Relaxed structures: HfPt3S3Se5

One point defect at a time was put into HfPt3S3Se5: S vacancy (site 3 of 3); Se vacancy (site 2 of 5); Pt vacancy (site 2 of 3). The perfect cell has 24 atoms. Its lattice was held, and the atoms relaxed.

HfPt3S3Se5 (Cm), relaxed in r2SCAN+D3(BJ):
{"group": "Cm", "cell": {"a": 23.455, "b": 3.654, "c": 6.206, "beta": 104.85}, "sites": [["Hf", "2a", 0.4994, 0, 0.5372], ["Pt", "2a", 0.0011, 0, 0.9785], ["Pt", "2a", 0.2522, 0.5, 0.7545], ["Pt", "2a", 0.2533, 0, 0.2557], ["S", "2a", 0.0652, 0.5, 0.9108], ["S", "2a", 0.3054, 0, 0.6432], ["S", "2a", 0.3069, 0.5, 0.1408], ["Se", "2a", 0.063, 0, 0.3788], ["Se", "2a", 0.1932, 0, 0.8626], ["Se", "2a", 0.1943, 0.5, 0.3617], ["Se", "2a", 0.4248, 0.5, 0.5911], ["Se", "2a", 0.441, 0, 0.0851]]}

HfPt3S3Se5 (started in Cm), relaxed in rVV10 (doubtful: it relaxed to a cell whose proportions differ from the given one's by over 8%):
24
Lattice="1.7125 3.7286 -6.1039 -1.7125 3.7291 6.1043 9.9015 -1.8641 5.9845" pbc="T T T"
Hf 0.791 1.864 -2.8
Hf 0.791 5.593 -2.8
Pt 6.158 1.864 -1.595
Se 2.245 3.729 -1.605
Se 7.192 3.728 -0.23
S 4.431 1.865 0.143
Se 1.056 1.865 1.254
Se 1.056 5.593 1.254
Se 9.667 1.864 1.446
Pt 5.333 0 1.465
Pt 5.333 3.729 1.465
Se 6.363 1.865 2.843
Se 6.363 5.593 2.843
S 3.543 0 3.15
S 3.543 3.729 3.15
Pt 4.445 1.864 4.509
Se 0.532 3.729 4.499
S 8.713 0.001 4.636
S 8.713 3.73 4.637
Pt 9.912 1.865 5.838
Se 5.48 3.729 5.874
S 2.718 1.865 6.247
Se 7.954 1.865 7.55
Pt 8.2 1.865 11.942

A neutral S vacancy (site 3 of 3) in HfPt3S3Se5 (Cm), 24-atom cell, relaxed in r2SCAN+D3(BJ):
23
Lattice="1.6808 3.6536 -5.9744 -1.6808 3.6536 5.9744 10.0977 -1.8268 5.9639" pbc="T T T"
Se 2.008 3.561 -1.464
Se 7.272 3.653 -0.258
S 4.53 1.833 0.124
Pt 0.037 3.735 0.107
Pt 0.038 7.226 0.105
Se 0.99 1.827 1.346
Pt 5.44 3.655 1.415
Se 1.475 5.481 1.381
Se 9.752 1.876 1.549
Hf -0.643 5.481 2.723
Se 6.435 1.817 2.77
Se 6.439 5.49 2.78
S 3.661 -0.007 3.078
S 3.68 3.659 3.065
Hf 10.798 3.655 3.334
Pt 4.559 1.827 4.392
Pt 4.556 5.478 4.399
Se 0.333 3.746 4.509
S 8.917 3.654 4.854
Se 5.567 3.653 5.742
S 2.866 1.82 6.076
Pt 3.733 3.651 7.39
Se 8.069 1.78 7.528

A neutral S vacancy (site 3 of 3) in HfPt3S3Se5 (Cm), 24-atom cell, relaxed in rVV10 (doubtful: it relaxed to a cell whose proportions differ from the given one's by over 8%):
23
Lattice="1.7125 3.7286 -6.1039 -1.7125 3.7291 6.1043 9.9015 -1.8641 5.9845" pbc="T T T"
Se 2.024 3.63 -1.52
Se 7.226 3.726 -0.321
S 4.433 1.872 0.088
Pt 0.014 3.813 0.089
Pt 0.017 7.374 0.086
Se 0.967 1.864 1.363
Pt 5.364 3.732 1.398
Se 1.502 5.595 1.425
Se 9.546 1.916 1.482
Se 6.371 1.851 2.785
Hf -0.656 5.594 2.766
Se 6.378 5.607 2.797
S 3.542 -0.011 3.095
S 3.569 3.737 3.079
Hf 10.603 3.731 3.315
Pt 4.456 1.866 4.438
Pt 4.451 5.591 4.447
Se 0.321 3.826 4.583
S 8.686 3.729 4.828
Se 5.48 3.731 5.82
S 2.747 1.857 6.16
Pt 3.617 3.726 7.503
Se 7.83 1.817 7.594

A neutral Se vacancy (site 2 of 5) in HfPt3S3Se5 (Cm), 24-atom cell, relaxed in r2SCAN+D3(BJ):
23
Lattice="1.6808 3.6536 -5.9744 -1.6808 3.6536 5.9744 10.0977 -1.8268 5.9639" pbc="T T T"
Hf 0.84 1.825 -2.787
Se 2.192 3.672 -1.563
Pt 6.236 1.828 -1.451
Se 7.258 3.653 -0.115
S 4.522 1.828 0.245
Se 1.024 5.479 1.125
Pt 5.424 0.001 1.542
Se 9.932 1.86 1.457
Pt 5.422 3.656 1.54
Se 6.437 1.833 2.889
Se 6.428 5.478 2.894
S 3.674 0.004 3.197
S 3.667 3.653 3.196
Hf 10.804 3.652 3.204
Se 0.511 3.631 4.41
Pt 4.566 1.829 4.523
S 8.964 -0.001 4.615
S 8.834 3.651 4.552
Pt 10.069 1.845 5.684
Se 5.573 3.657 5.862
S 2.856 1.829 6.21
Se 8.249 1.791 7.431
Pt 8.388 1.805 11.657

A neutral Se vacancy (site 2 of 5) in HfPt3S3Se5 (Cm), 24-atom cell, relaxed in rVV10 (doubtful: it relaxed to a cell whose proportions differ from the given one's by over 8%):
23
Lattice="1.7125 3.7286 -6.1039 -1.7125 3.7291 6.1043 9.9015 -1.8641 5.9845" pbc="T T T"
Hf 0.853 1.862 -2.817
Se 2.235 3.754 -1.617
Pt 6.161 1.865 -1.537
Se 7.203 3.729 -0.173
S 4.418 1.868 0.199
Se 1.038 5.592 1.16
Se 9.754 1.893 1.398
Pt 5.33 0.002 1.52
Pt 5.332 3.731 1.518
Se 6.368 1.873 2.896
Se 6.357 5.59 2.901
S 3.553 0.002 3.21
S 3.544 3.73 3.209
Hf 10.6 3.728 3.174
Se 0.523 3.699 4.485
S 8.593 3.727 4.51
S 8.761 0 4.613
Pt 4.457 1.866 4.565
Pt 9.886 1.884 5.7
Se 5.48 3.732 5.935
S 2.72 1.864 6.295
Se 8.039 1.833 7.502
Pt 8.172 1.842 11.802

A neutral Pt vacancy (site 2 of 3) in HfPt3S3Se5 (Cm), 24-atom cell, relaxed in r2SCAN+D3(BJ):
23
Lattice="1.6808 3.6536 -5.9744 -1.6808 3.6536 5.9744 10.0977 -1.8268 5.9639" pbc="T T T"
Se 2.099 3.655 -1.585
Pt 6.366 1.829 -1.423
S 4.629 1.83 0.287
S 4.189 5.492 0.816
Se 0.913 1.799 1.13
Se 0.887 5.496 1.127
Se 9.706 1.817 1.408
Pt 5.562 0.008 1.57
Pt 5.553 3.658 1.571
Se 6.993 1.836 2.535
Se 6.574 5.484 2.903
Hf 10.806 3.661 3.144
Hf 10.801 -0.013 3.16
S 4.076 0.24 3.548
S 4.081 3.418 3.546
Se 0.524 3.646 4.253
S 8.827 -0.012 4.578
S 8.836 3.652 4.581
Se 5.344 0.316 5.536
Se 5.355 3.353 5.549
Pt 9.977 1.818 5.751
Se 8.056 1.825 7.404
Pt 8.345 1.823 11.664

A neutral Pt vacancy (site 2 of 3) in HfPt3S3Se5 (Cm), 24-atom cell, relaxed in rVV10 (doubtful: it relaxed to a cell whose proportions differ from the given one's by over 8%):
23
Lattice="1.7125 3.7286 -6.1039 -1.7125 3.7291 6.1043 9.9015 -1.8641 5.9845" pbc="T T T"
Se 2.171 3.733 -1.62
Pt 6.258 1.841 -1.53
S 4.496 1.858 0.221
S 4.069 5.632 0.737
Se 0.934 1.818 1.178
Se 0.907 5.617 1.167
Se 9.476 1.85 1.411
Pt 5.46 0.018 1.543
Pt 5.421 3.741 1.518
Se 6.883 1.894 2.551
Se 6.477 5.589 2.893
Hf 10.65 3.745 3.147
Hf 10.647 -0.021 3.173
S 3.919 3.505 3.479
S 3.911 0.233 3.558
Se 0.62 3.718 4.288
S 8.641 -0.029 4.586
S 8.651 3.731 4.589
Se 5.223 0.318 5.562
Se 5.264 3.441 5.651
Pt 9.801 1.848 5.782
Se 7.856 1.867 7.496
Pt 8.153 1.856 11.795
